Relaxed structures: FeCoGa2

A uniaxial stress strained FeCoGa2 along [110]. Positive strain is tensile. The atoms and the rest of the lattice relaxed, so that the only stress is the imposed one.

FeCoGa2 (P4/mmm), -1.2% uniaxial strain along [110], spin-polarized, relaxed in PBEsol (VASP):
{"group": "Cmmm", "cell": {"a": 3.975, "b": 4.024, "c": 5.728}, "sites": [["Co", "2d", 0, 0, 0.5], ["Fe", "2a", 0, 0, 0], ["Ga", "4l", 0, 0.5, 0.2493]]}

FeCoGa2 (P4/mmm), -2.4% uniaxial strain along [110], spin-polarized, relaxed in PBEsol (VASP):
{"group": "Cmmm", "cell": {"a": 3.927, "b": 4.025, "c": 5.77}, "sites": [["Co", "2d", 0, 0, 0.5], ["Fe", "2a", 0, 0, 0], ["Ga", "4l", 0, 0.5, 0.2495]]}

FeCoGa2 (P4/mmm), -3.6% uniaxial strain along [110], spin-polarized, relaxed in PBEsol (VASP):
{"group": "Cmmm", "cell": {"a": 3.879, "b": 4.025, "c": 5.819}, "sites": [["Co", "2d", 0, 0, 0.5], ["Fe", "2a", 0, 0, 0], ["Ga", "4l", 0, 0.5, 0.2498]]}

FeCoGa2 (P4/mmm), -3.6% uniaxial strain along [110], other dimensions held, spin-polarized, relaxed in PBEsol (VASP):
{"group": "Cmmm", "cell": {"a": 3.879, "b": 4.023, "c": 5.69}, "sites": [["Co", "2d", 0, 0, 0.5], ["Fe", "2a", 0, 0, 0], ["Ga", "4l", 0, 0.5, 0.2493]]}
